Relaxed structures: Hf6CoPd2

Films of Hf6CoPd2 with (010) faces were cut to different thicknesses. Each has the bulk's composition, and bare surfaces. Indices refer to the conventional cell of the ordered crystal (Amm2). The in-plane lattice was held at the bulk's, and all atoms relaxed.

Hf6CoPd2 (Amm2), relaxed in PBEsol:
{"group": "Amm2", "cell": {"a": 3.268, "b": 13.744, "c": 7.421}, "sites": [["Co", "2a", 0, 0, 0.624], ["Hf", "2a", 0, 0, 0.9993], ["Hf", "2b", 0.5, 0, 0.357], ["Hf", "4d", 0, 0.1903, 0.3635], ["Hf", "4e", 0.5, 0.1315, 0.702], ["Pd", "4e", 0.5, 0.1625, 0.0638]]}

The (010) surface of Hf6CoPd2 (Amm2), 6.9 Å film, relaxed in r2SCAN:
9
Lattice="3.3189 0 0 0 7.4313 0 0 0 18.228" pbc="T T F"
Hf 0 1.124 6.685
Pd 1.659 3.261 6.948
Hf 1.659 5.959 7.225
Hf 1.659 0.984 9.114
Hf 0 3.669 9.114
Co 0 6.323 9.114
Hf 1.659 5.959 11.003
Pd 1.659 3.261 11.28
Hf 0 1.124 11.543

The (010) surface of Hf6CoPd2 (Amm2), 6.9 Å film, relaxed in PBEsol:
9
Lattice="3.2684 0 0 0 7.4213 0 0 0 18.228" pbc="T T F"
Hf 0 1.107 6.705
Pd 1.634 3.258 6.957
Hf 1.634 5.944 7.227
Hf 1.634 0.997 9.114
Hf 0 3.678 9.114
Co 0 6.33 9.114
Hf 1.634 5.944 11.001
Pd 1.634 3.258 11.271
Hf 0 1.107 11.523

The (010) surface of Hf6CoPd2 (Amm2), 13.7 Å film, relaxed in r2SCAN:
18
Lattice="3.3189 0 0 0 7.4313 0 0 0 25.1024" pbc="T T F"
Hf 0 1.239 6.694
Pd 1.659 3.357 6.868
Hf 1.659 6.061 7.153
Hf 0 3.694 9.001
Co 0 6.377 9.01
Hf 1.659 1.011 9.163
Hf 1.659 5.867 10.846
Pd 1.659 3.159 11.3
Hf 0 0.9 11.836
Hf 0 4.616 13.266
Pd 1.659 6.874 13.802
Hf 1.659 2.151 14.256
Hf 1.659 4.726 15.939
Co 0 2.661 16.093
Hf 0 7.41 16.102
Hf 1.659 2.346 17.949
Pd 1.659 7.072 18.235
Hf 0 4.955 18.408

The (010) surface of Hf6CoPd2 (Amm2), 13.7 Å film, relaxed in PBEsol:
18
Lattice="3.2684 0 0 0 7.4213 0 0 0 25.1024" pbc="T T F"
Hf 0 1.215 6.751
Pd 1.634 3.35 6.906
Hf 1.634 6.043 7.195
Hf 0 3.705 9.029
Co 0 6.397 9.05
Hf 1.634 1.028 9.2
Hf 1.634 5.853 10.887
Pd 1.634 3.146 11.308
Hf 0 0.886 11.843
Hf 0 4.596 13.259
Pd 1.634 6.857 13.794
Hf 1.634 2.142 14.216
Hf 1.634 4.738 15.903
Co 0 2.686 16.052
Hf 0 7.416 16.074
Hf 1.634 2.332 17.908
Pd 1.634 7.06 18.197
Hf 0 4.926 18.352

The (010) surface of Hf6CoPd2 (Amm2), 20.6 Å film, relaxed in r2SCAN:
27
Lattice="3.3189 0 0 0 7.4313 0 0 0 31.9768" pbc="T T F"
Hf 0 1.256 6.64
Pd 1.659 3.369 6.836
Hf 1.659 6.07 7.119
Hf 0 3.706 8.976
Co 0 6.385 8.975
Hf 1.659 1.025 9.105
Hf 1.659 5.896 10.819
Pd 1.659 3.209 11.278
Hf 0 0.971 11.742
Hf 0 4.694 13.327
Pd 1.659 6.915 13.749
Hf 1.659 2.179 14.18
Co 0 2.718 15.988
Hf 1.659 4.703 15.988
Hf 0 7.371 15.988
Hf 1.659 2.179 17.797
Pd 1.659 6.915 18.228
Hf 0 4.694 18.65
Hf 0 0.971 20.235
Pd 1.659 3.209 20.699
Hf 1.659 5.896 21.158
Hf 1.659 1.025 22.872
Hf 0 3.706 23
Co 0 6.385 23.001
Hf 1.659 6.07 24.858
Pd 1.659 3.369 25.141
Hf 0 1.256 25.337

The (010) surface of Hf6CoPd2 (Amm2), 20.6 Å film, relaxed in PBEsol:
27
Lattice="3.2684 0 0 0 7.4213 0 0 0 31.9768" pbc="T T F"
Hf 0 1.237 6.746
Pd 1.634 3.37 6.916
Hf 1.634 6.06 7.207
Hf 0 3.723 9.044
Co 0 6.413 9.063
Hf 1.634 1.05 9.193
Hf 1.634 5.883 10.903
Pd 1.634 3.193 11.327
Hf 0 0.953 11.814
Hf 0 4.635 13.341
Pd 1.634 6.871 13.766
Hf 1.634 2.157 14.197
Co 0 2.786 15.988
Hf 1.634 4.733 15.988
Hf 0 7.385 15.988
Hf 1.634 2.157 17.78
Pd 1.634 6.871 18.211
Hf 0 4.635 18.635
Hf 0 0.953 20.163
Pd 1.634 3.193 20.649
Hf 1.634 5.883 21.074
Hf 1.634 1.05 22.784
Hf 0 3.723 22.933
Co 0 6.413 22.914
Hf 1.634 6.06 24.77
Pd 1.634 3.37 25.061
Hf 0 1.237 25.23
